HfNbGeO6 (Imm2)

This crystal was modelled from HfZrTiO6 (Imm2; itself made from HfO2 by substitution) by replacing Zr by Nb, then replacing Ti by Ge.

How was it computed?
The DFT code relaxed the cell in PBE, with the DFT code's soft PAW datasets, plane waves to 420 eV, Gaussian smearing of 0.1 eV. A copy was also relaxed with the machine-learned potential MACE-MPA-0.

Computing times, on virtual CPUs of a shared Intel Xeon (Granite Rapids) server
Method | k-points | One run
PBE | 9×9×9 | 2.4 min on 1 CPU
MACE-MPA-0 | n/a | under 1 s on 1 CPU
One run is the wall time to compute the 9-atom cell from scratch, at fixed geometry with those k-points, plus any analysis of its bands, orbitals and charges, which differs between methods.

A machine-learned potential finds that this structure, once disturbed, distorts and gains at least 191 meV per atom. The density of states is a broadened average over interpolated bands, and can be 20% or more from the value at the Fermi level itself.

What does the calculation predict?
Formation energy (eV/atom): PBE gives −2.286, MACE-MPA-0 gives −2.494
Volume per atom (Å³): PBE gives 10.52, MACE-MPA-0 gives 10.57
Density of states at E_F (states/eV per atom): PBE gives 0.10

It has no band gap in PBE, and the states at the Fermi level are mainly O p, Nb d and Ge s.

What is known of its stability?
At 0 K, MACE-MPA-0 finds it unstable, with imaginary vibration at the zone centre (down to 221i cm⁻¹).

Where are the atoms?
The crystal is orthorhombic (Imm2). Its primitive cell in extended XYZ format, in Å:
9
Lattice="-3.5568 0 0 0 5.0344 0 1.7784 -2.5172 -5.2882" pbc="T T T"
O 0 1.242 -5.285
O 0 -1.242 -5.285
O -1.778 -1.281 -3.465
O -1.778 1.281 -3.465
O 0 1.306 -1.763
O 0 3.728 -1.763
Ge 0 0 -3.575
Nb -1.778 2.517 -1.845
Hf -1.778 2.517 -5.283